Relaxed structures: Hf5Te4

In Hf5Te4, one Hf atom in 15 (12-fold site) was replaced by Na or Mo. All runs used one cell of 27 atoms, in which the atoms and the lattice relaxed.

Na substituting for Hf (12-fold site) in Hf5Te4 (I4/m), 1 in 15, relaxed in r2SCAN:
{"group": "I4/m", "cell": {"a": 10.677, "c": 11.58}, "sites": [["Hf", "4e", 0, 0, 0.3402], ["Hf", "8h", 0.1309, 0.8087, 0.5], ["Hf", "16i", 0.1294, 0.811, 0.1752], ["Na", "2a", 0, 0, 0], ["Te", "8h", 0.0542, 0.2776, 0], ["Te", "16i", 0.0539, 0.2861, 0.3358]]}

Na substituting for Hf (12-fold site) in Hf5Te4 (I4/m), 1 in 15, relaxed in PBEsol:
{"group": "I4/m", "cell": {"a": 10.589, "c": 11.334}, "sites": [["Hf", "4e", 0, 0, 0.3384], ["Hf", "8h", 0.1324, 0.8092, 0.5], ["Hf", "16i", 0.1312, 0.8104, 0.1727], ["Na", "2a", 0, 0, 0], ["Te", "8h", 0.052, 0.2835, 0], ["Te", "16i", 0.052, 0.2882, 0.3349]]}

Na substituting for Hf (12-fold site) in Hf5Te4 (I4/m), 1 in 15, relaxed in HSE06:
{"group": "I4/m", "cell": {"a": 10.681, "c": 11.478}, "sites": [["Hf", "4e", 0, 0, 0.3393], ["Hf", "8h", 0.1325, 0.8079, 0.5], ["Hf", "16i", 0.1309, 0.8098, 0.1729], ["Na", "2a", 0, 0, 0], ["Te", "8h", 0.0525, 0.2807, 0], ["Te", "16i", 0.0527, 0.2853, 0.3352]]}

Mo substituting for Hf (12-fold site) in Hf5Te4 (I4/m), 1 in 15, relaxed in r2SCAN:
{"group": "I4/m", "cell": {"a": 10.605, "c": 11.49}, "sites": [["Hf", "4e", 0, 0, 0.3351], ["Hf", "8h", 0.1314, 0.81, 0.5], ["Hf", "16i", 0.1262, 0.8155, 0.1628], ["Mo", "2a", 0, 0, 0], ["Te", "8h", 0.0521, 0.2861, 0], ["Te", "16i", 0.0547, 0.284, 0.3329]]}

Mo substituting for Hf (12-fold site) in Hf5Te4 (I4/m), 1 in 15, relaxed in PBEsol:
{"group": "I4/m", "cell": {"a": 10.492, "c": 11.306}, "sites": [["Hf", "4e", 0, 0, 0.335], ["Hf", "8h", 0.1329, 0.8102, 0.5], ["Hf", "16i", 0.128, 0.8154, 0.1632], ["Mo", "2a", 0, 0, 0], ["Te", "8h", 0.0503, 0.2888, 0], ["Te", "16i", 0.0525, 0.2873, 0.333]]}

Mo substituting for Hf (12-fold site) in Hf5Te4 (I4/m), 1 in 15, relaxed in HSE06:
{"group": "I4/m", "cell": {"a": 10.592, "c": 11.415}, "sites": [["Hf", "4e", 0, 0, 0.3361], ["Hf", "8h", 0.1336, 0.8086, 0.5], ["Hf", "16i", 0.1281, 0.8144, 0.1632], ["Mo", "2a", 0, 0, 0], ["Te", "8h", 0.0505, 0.2856, 0], ["Te", "16i", 0.0529, 0.2846, 0.3331]]}
